Relaxed structures: K2PdCl6

The amount of S in K2PdCl6 was varied, by putting it in place of one Cl atom in cells of 36 and 9 atoms. In each cell the atoms and the lattice relaxed.

K2PdCl6 (Fm-3m), relaxed in AM05 (SIESTA):
{"group": "Fm-3m", "cell": {"a": 9.799}, "sites": [["Cl", "24e", 0, 0, 0.2371], ["K", "8c", 0.25, 0.25, 0.25], ["Pd", "4a", 0, 0, 0]]}

S substituting for Cl in K2PdCl6 (Fm-3m), 4.17% S, spin-polarized, relaxed in PBE (VASP):
{"group": "P4mm", "cell": {"a": 10.001, "c": 9.843}, "sites": [["Cl", "1a", 0, 0, 0.2337], ["Cl", "1a", 0, 0, 0.7584], ["Cl", "1b", 0.5, 0.5, 0.7655], ["Cl", "2c", 0, 0.5, 0.2595], ["Cl", "2c", 0, 0.5, 0.7348], ["Cl", "4e", 0, 0.234, 0.9954], ["Cl", "4e", 0, 0.2659, 0.4976], ["Cl", "4f", 0.2347, 0.5, 0.4947], ["Cl", "4f", 0.2658, 0.5, 0.0143], ["K", "4d", 0.2433, 0.2433, 0.2498], ["K", "4d", 0.2548, 0.2548, 0.7497], ["Pd", "1a", 0, 0, 0.9953], ["Pd", "1b", 0.5, 0.5, 0.0129], ["Pd", "2c", 0, 0.5, 0.4967], ["S", "1b", 0.5, 0.5, 0.2459]]}

S substituting for Cl in K2PdCl6 (Fm-3m), 4.17% S, spin-polarized, relaxed in AM05 (SIESTA):
{"group": "P4mm", "cell": {"a": 9.869, "c": 9.643}, "sites": [["Cl", "1a", 0, 0, 0.2365], ["Cl", "1a", 0, 0, 0.7548], ["Cl", "1b", 0.5, 0.5, 0.7651], ["Cl", "2c", 0, 0.5, 0.2553], ["Cl", "2c", 0, 0.5, 0.737], ["Cl", "4e", 0, 0.2355, 0.995], ["Cl", "4e", 0, 0.2644, 0.4973], ["Cl", "4f", 0.2365, 0.5, 0.4922], ["Cl", "4f", 0.2644, 0.5, 0.0166], ["K", "4d", 0.2434, 0.2434, 0.2501], ["K", "4d", 0.2541, 0.2541, 0.7498], ["Pd", "1a", 0, 0, 0.9949], ["Pd", "1b", 0.5, 0.5, 0.015], ["Pd", "2c", 0, 0.5, 0.4956], ["S", "1b", 0.5, 0.5, 0.2533]]}

S substituting for Cl in K2PdCl6 (Fm-3m), 16.7% S, spin-polarized, relaxed in PBE (VASP):
9
Lattice="0 5.0596 5.0596 4.7569 0 5.0596 4.7569 5.0596 0" pbc="T T T"
Pd 0 0 0
Cl 4.782 5.06 2.348
K 2.382 2.53 2.53
Cl 4.782 2.348 5.06
S 2.298 5.06 5.06
Cl 7.107 5.06 5.06
Cl 4.782 7.771 5.06
K 7.139 7.589 7.589
Cl 4.782 5.06 7.771

S substituting for Cl in K2PdCl6 (Fm-3m), 16.7% S, spin-polarized, relaxed in AM05 (SIESTA):
9
Lattice="0 4.9979 4.9979 4.6215 0 4.9979 4.6215 4.9979 0" pbc="T T T"
Cl 4.644 4.998 2.333
K 2.317 2.499 2.499
Cl 4.644 2.333 4.998
S 2.293 4.998 4.998
Cl 6.853 4.998 4.998
Pd 9.24 4.998 4.998
Cl 4.644 7.663 4.998
K 6.939 7.497 7.497
Cl 4.644 4.998 7.663
